Relaxed structures: Hf2ZrTiO8

Biaxial strain was applied to Hf2ZrTiO8 in the (001) plane. Positive strain is tensile. Indices refer to the conventional cell of the ordered crystal (C222). On the tetragonal axes of the simpler crystal in which Ti and Zr aren't told apart, (001) is of the type {110}. The atoms and the rest of the lattice relaxed, so that the only stress is the imposed one.

Hf2ZrTiO8 (C222), relaxed in PBEsol:
{"group": "C222", "cell": {"a": 5.557, "b": 10.347, "c": 5.566}, "sites": [["Hf", "4k", 0.25, 0.25, 0.755], ["O", "4g", 0, 0.196, 0], ["O", "4h", 0, 0.2973, 0.5], ["O", "8l", 0.2428, 0.0433, 0.7595], ["Ti", "2a", 0, 0, 0], ["Zr", "2c", 0, 0.5, 0.5]]}

Hf2ZrTiO8 (C222), +0.5% biaxial strain in the (001) plane, relaxed in PBEsol:
{"group": "C222", "cell": {"a": 5.584, "b": 10.399, "c": 5.532}, "sites": [["Hf", "4k", 0.25, 0.25, 0.755], ["O", "4g", 0, 0.1957, 0], ["O", "4h", 0, 0.298, 0.5], ["O", "8l", 0.2426, 0.0438, 0.7594], ["Ti", "2a", 0, 0, 0], ["Zr", "2c", 0, 0.5, 0.5]]}

Hf2ZrTiO8 (C222), +0.5% biaxial strain in the (001) plane, relaxed in r2SCAN:
{"group": "C222", "cell": {"a": 5.599, "b": 10.423, "c": 5.547}, "sites": [["Hf", "4k", 0.25, 0.25, 0.7551], ["O", "4g", 0, 0.196, 0], ["O", "4h", 0, 0.2979, 0.5], ["O", "8l", 0.2424, 0.0439, 0.7596], ["Ti", "2a", 0, 0, 0], ["Zr", "2c", 0, 0.5, 0.5]]}

Hf2ZrTiO8 (C222), +1% biaxial strain in the (001) plane, relaxed in PBEsol:
{"group": "C222", "cell": {"a": 5.612, "b": 10.45, "c": 5.497}, "sites": [["Hf", "4k", 0.25, 0.25, 0.755], ["O", "4g", 0, 0.1953, 0], ["O", "4h", 0, 0.2987, 0.5], ["O", "8l", 0.2423, 0.0444, 0.7593], ["Ti", "2a", 0, 0, 0], ["Zr", "2c", 0, 0.5, 0.5]]}

Hf2ZrTiO8 (C222), +1% biaxial strain in the (001) plane, relaxed in r2SCAN:
{"group": "C222", "cell": {"a": 5.627, "b": 10.475, "c": 5.514}, "sites": [["Hf", "4k", 0.25, 0.25, 0.7551], ["O", "4g", 0, 0.1957, 0], ["O", "4h", 0, 0.2985, 0.5], ["O", "8l", 0.2422, 0.0445, 0.7595], ["Ti", "2a", 0, 0, 0], ["Zr", "2c", 0, 0.5, 0.5]]}

Hf2ZrTiO8 (C222), +1.5% biaxial strain in the (001) plane, relaxed in PBEsol:
{"group": "C222", "cell": {"a": 5.64, "b": 10.502, "c": 5.463}, "sites": [["Hf", "4k", 0.25, 0.25, 0.7549], ["O", "4g", 0, 0.195, 0], ["O", "4h", 0, 0.2993, 0.5], ["O", "8l", 0.2421, 0.045, 0.7592], ["Ti", "2a", 0, 0, 0], ["Zr", "2c", 0, 0.5, 0.5]]}

Hf2ZrTiO8 (C222), +1.5% biaxial strain in the (001) plane, relaxed in r2SCAN:
{"group": "C222", "cell": {"a": 5.655, "b": 10.527, "c": 5.48}, "sites": [["Hf", "4k", 0.25, 0.25, 0.7551], ["O", "4g", 0, 0.1953, 0], ["O", "4h", 0, 0.2992, 0.5], ["O", "8l", 0.2419, 0.045, 0.7594], ["Ti", "2a", 0, 0, 0], ["Zr", "2c", 0, 0.5, 0.5]]}

Hf2ZrTiO8 (C222), +1.5% biaxial strain in the (001) plane, other dimensions held, relaxed in PBEsol:
{"group": "C222", "cell": {"a": 5.64, "b": 10.502, "c": 5.566}, "sites": [["Hf", "4k", 0.25, 0.25, 0.755], ["O", "4g", 0, 0.1953, 0], ["O", "4h", 0, 0.299, 0.5], ["O", "8l", 0.2425, 0.0449, 0.7594], ["Ti", "2a", 0, 0, 0], ["Zr", "2c", 0, 0.5, 0.5]]}

Hf2ZrTiO8 (C222), +1.5% biaxial strain in the (001) plane, other dimensions held, relaxed in r2SCAN:
{"group": "C222", "cell": {"a": 5.655, "b": 10.527, "c": 5.581}, "sites": [["Hf", "4k", 0.25, 0.25, 0.7552], ["O", "4g", 0, 0.1957, 0], ["O", "4h", 0, 0.2988, 0.5], ["O", "8l", 0.2423, 0.0449, 0.7596], ["Ti", "2a", 0, 0, 0], ["Zr", "2c", 0, 0.5, 0.5]]}
